Relaxed structures: Ti3Fe2Al

One point defect at a time was put into Ti3Fe2Al: Ti-on-Al antisite; Fe-on-Ti antisite (13-fold site). The perfect cell has 24 atoms. Its lattice was held, and the atoms relaxed.

A neutral Ti-on-Al antisite in Ti3Fe2Al (P4/mmm), 24-atom cell, spin-polarized, relaxed in r2SCAN (VASP):
{"group": "I4/mmm", "cell": {"a": 5.877, "c": 19.163}, "sites": [["Al", "2a", 0, 0, 0], ["Al", "4c", 0, 0.5, 0], ["Fe", "4e", 0, 0, 0.1731], ["Fe", "4e", 0, 0, 0.329], ["Fe", "8g", 0, 0.5, 0.1715], ["Ti", "2b", 0, 0, 0.5], ["Ti", "8f", 0.25, 0.25, 0.25], ["Ti", "16m", 0.249, 0.249, 0.4037]]}

A neutral Ti-on-Al antisite in Ti3Fe2Al (P4/mmm), 24-atom cell, spin-polarized, relaxed in PBEsol (VASP):
{"group": "I4/mmm", "cell": {"a": 5.814, "c": 19.178}, "sites": [["Al", "2a", 0, 0, 0], ["Al", "4c", 0, 0.5, 0], ["Fe", "4e", 0, 0, 0.1756], ["Fe", "4e", 0, 0, 0.328], ["Fe", "8g", 0, 0.5, 0.1733], ["Ti", "2b", 0, 0, 0.5], ["Ti", "8f", 0.25, 0.25, 0.25], ["Ti", "16m", 0.2498, 0.2498, 0.0972]]}

A neutral Fe-on-Ti antisite (13-fold site) in Ti3Fe2Al (P4/mmm), 24-atom cell, spin-polarized, relaxed in r2SCAN (VASP):
{"group": "I4mm", "cell": {"a": 5.877, "c": 19.163}, "sites": [["Al", "8c", 0.2428, 0.2428, 0.2474], ["Fe", "2a", 0, 0, 0.1553], ["Fe", "8c", 0.2476, 0.2476, 0.0825], ["Fe", "8c", 0.2488, 0.2488, 0.9201], ["Ti", "2a", 0, 0, 0.0014], ["Ti", "2a", 0, 0, 0.3472], ["Ti", "2a", 0, 0, 0.5007], ["Ti", "2a", 0, 0, 0.6538], ["Ti", "2a", 0, 0, 0.8446], ["Ti", "4b", 0, 0.5, 0.1541], ["Ti", "4b", 0, 0.5, 0.3446], ["Ti", "4b", 0, 0.5, 0.4998]]}

A neutral Fe-on-Ti antisite (13-fold site) in Ti3Fe2Al (P4/mmm), 24-atom cell, spin-polarized, relaxed in PBEsol (VASP):
{"group": "I4mm", "cell": {"a": 5.814, "c": 19.178}, "sites": [["Al", "8c", 0.2408, 0.2408, 0.2464], ["Fe", "2a", 0, 0, 0.1553], ["Fe", "8c", 0.2486, 0.2486, 0.5789], ["Fe", "8c", 0.2487, 0.2487, 0.925], ["Ti", "2a", 0, 0, 0.0047], ["Ti", "2a", 0, 0, 0.3475], ["Ti", "2a", 0, 0, 0.4994], ["Ti", "2a", 0, 0, 0.6508], ["Ti", "2a", 0, 0, 0.8474], ["Ti", "4b", 0, 0.5, 0], ["Ti", "4b", 0, 0.5, 0.1507], ["Ti", "4b", 0, 0.5, 0.3463]]}
